Relaxed structures: LuF3

In LuF3, a fraction x of the Lu atoms was replaced by Y. Every composition used one cell of 8 atoms with 2 of these sites, and the atoms and the lattice relaxed.

LuF3 (Pm-3m), relaxed in rSCAN (GPAW):
{"group": "Pm-3m", "cell": {"a": 4.27}, "sites": [["F", "3d", 0, 0, 0.5], ["Lu", "1a", 0, 0, 0]]}

LuF3 (Pm-3m), relaxed in optB88-vdW (CP2K):
{"group": "Pm-3m", "cell": {"a": 4.29}, "sites": [["F", "3d", 0, 0, 0.5], ["Lu", "1a", 0, 0, 0]]}

YLuF6 (Fm-3m), relaxed in rSCAN (GPAW):
{"group": "Fm-3m", "cell": {"a": 8.609}, "sites": [["F", "24e", 0, 0, 0.2518], ["Lu", "4b", 0, 0, 0.5], ["Y", "4a", 0, 0, 0]]}

YLuF6 (Fm-3m), relaxed in optB88-vdW (CP2K):
{"group": "Fm-3m", "cell": {"a": 8.651}, "sites": [["F", "24e", 0, 0, 0.2522], ["Lu", "4b", 0, 0, 0.5], ["Y", "4a", 0, 0, 0]]}

YF3 (Pm-3m), relaxed in rSCAN (GPAW):
{"group": "Pm-3m", "cell": {"a": 4.34}, "sites": [["F", "3d", 0, 0, 0.5], ["Y", "1a", 0, 0, 0]]}

YF3 (Pm-3m), relaxed in optB88-vdW (CP2K):
{"group": "Pm-3m", "cell": {"a": 4.36}, "sites": [["F", "3d", 0, 0, 0.5], ["Y", "1a", 0, 0, 0]]}
